Computed properties of Mo7RuN8 (P-3m1)

The starting structure is that of MoN (P6_3/mmc), with 1/8 of the Mo replaced by Ru in one ordered arrangement.

Method
PBEsol: plane-wave DFT (VASP), gave the structure
PET-OMat-S: machine-learned potential, relaxed for itself

Computing times, on virtual CPUs of a shared server
Method | k-points | One run
PBEsol (VASP) | 14×14×2 | 3.1 min on 8 CPUs
rSCAN (VASP) | 14×14×2 | 3.5 min on 16 CPUs
PET-OMat-S | n/a | under 1 s on 1 CPU
One run is the wall time to compute the 16-atom cell from scratch, at fixed geometry with those k-points, plus any analysis of its bands, orbitals and charges, which differs between methods.

The density of states is a broadened average over interpolated bands, and can be 20% or more from the value at the Fermi level itself. The k-mesh alone can make changes of about 3% in the density of states, so its trend here is hardly resolved.

Structure
The crystal is trigonal (P-3m1). Its primitive cell in POSCAR format:
Mo7RuN8
1.0
2.8343 0 0
-1.4171 2.4546 0
0 0 22.55
N Mo Ru
8 7 1
Direct
0.3333 0.6667 0.9352
0.6667 0.3333 0.0648
0.6667 0.3333 0.1858
0.3333 0.6667 0.8142
0.3333 0.6667 0.4344
0.6667 0.3333 0.5656
0.6667 0.3333 0.685
0.3333 0.6667 0.315
0 0 0.8746
0 0 0.1254
0 0 0
0 0 0.7491
0 0 0.3761
0 0 0.6239
0 0 0.2509
0 0 0.5

Properties
Property | Method and value
Formation energy (eV/atom) | PBEsol gives −0.502, PET-OMat-S gives −0.363
Bulk modulus (GPa) | PET-OMat-S gives 339
Density of states within 0.4 eV of E_F (states/eV per atom) | PBEsol gives 0.49

Stability
At 0 K, PET-OMat-S finds no imaginary vibration in a supercell of 64 atoms.